Crystal record: LaCu3S3 (R-3)

This crystal was modelled from ScCu3S3 (R-3) by replacing Sc by La.

VASP relaxed the cell in PBEsol, with PBE PAW potentials (S, Cu, La), a 500 eV cutoff, Gaussian smearing of 0.1 eV. A copy was also relaxed with the machine-learned potential MACE-MPA-0.

Computing times, on virtual CPUs of a shared server
Method | k-points | One run
PBEsol (VASP) | 6×6×6 | 5.1 min on 8 CPUs
MACE-MPA-0 | n/a | under 1 s on 1 CPU
One run is the wall time to compute the 14-atom cell from scratch, at fixed geometry with those k-points, plus any analysis of its bands, orbitals and charges, which differs between methods.

In a related crystal, the harmonic-mean hole mass still moved on a denser k-mesh. The formation energy's elemental references include the S8 molecule.

Band gap (eV): PBEsol gives 1.15
Formation energy (eV/atom): PBEsol gives −0.929, MACE-MPA-0 gives −0.889
Volume per atom (Å³): PBEsol gives 18.12, MACE-MPA-0 gives 19.11
Bulk modulus (GPa): MACE-MPA-0 gives 66
Harmonic-mean electron mass (m_e): PBEsol gives 0.702
Harmonic-mean hole mass (m_e): PBEsol gives 0.51

In PBEsol the gap is indirect; the valence edge is mainly Cu d and S p; the conduction edge is mainly La d and Cu d.

At 0 K, MACE-MPA-0 finds no imaginary vibration at the zone centre.

The crystal is trigonal (R-3). Its primitive cell in POSCAR format:
LaCu3S3
1.0
3.336 1.926 6.5795
-3.336 1.926 6.5795
0 -3.8521 6.5795
S La Cu
6 2 6
Direct
0.9112 0.5832 0.2386
0.5832 0.2386 0.9112
0.2386 0.9112 0.5832
0.7614 0.0888 0.4168
0.4168 0.7614 0.0888
0.0888 0.4168 0.7614
0.3334 0.3334 0.3334
0.6666 0.6666 0.6666
0.1242 0.7827 0.4663
0.4663 0.1242 0.7827
0.7827 0.4663 0.1242
0.2173 0.5337 0.8758
0.5337 0.8758 0.2173
0.8758 0.2173 0.5337